Computed properties of PdCuSn2 (Pmma)

This crystal was derived from AuCuSn2 (Pmma; itself made from AuSn by substitution) by replacing Au by Pd.

PBE: plane-wave DFT (GPAW), gave the structure
PET-MAD-S 1.6: machine-learned potential, relaxed for itself
PBEsol: plane-wave DFT (VASP), relaxed for itself

Computing times, on virtual CPUs of a shared server
Method | k-points | One run
PBE (GPAW) | 7×9×5 | 4.2 min on 6 CPUs
PBEsol (VASP) | 7×9×5 | not given
r2SCAN (VASP) | 7×9×5 | not given
PET-MAD-S 1.6 | n/a | under 1 s on 1 CPU
One run is the wall time to compute the 8-atom cell from scratch, at fixed geometry with those k-points, plus any analysis of its bands, orbitals and charges, which differs between methods.

The density of states is a broadened average over interpolated bands, and can be 20% or more from the value at the Fermi level itself.

Orthorhombic, Pmma (No. 51), with a = 5.452 Å, b = 4.128 Å, c = 7.147 Å
Cu 2a (0, 0, 0)
Sn 2e (1/4, 0, 0.330), 2f (3/4, 1/2, 0.162)
Pd 2d (0, 1/2, 1/2)

Method | Formation energy (eV/atom) | Volume per atom (Å³) | Bulk modulus (GPa) | Density of states within 0.4 eV of E_F (states/eV per atom)
PBE | −0.247 | 20.10 | n/a | 0.40
PET-MAD-S 1.6 | −0.211 | 19.52 | 90 | n/a
PBEsol | −0.300 | 19.12 | n/a | 0.37

It has no band gap in PBE, and the states at the Fermi level are mainly Pd d and Sn p.

At 0 K, PET-MAD-S 1.6 finds no imaginary vibration in a supercell of 32 atoms.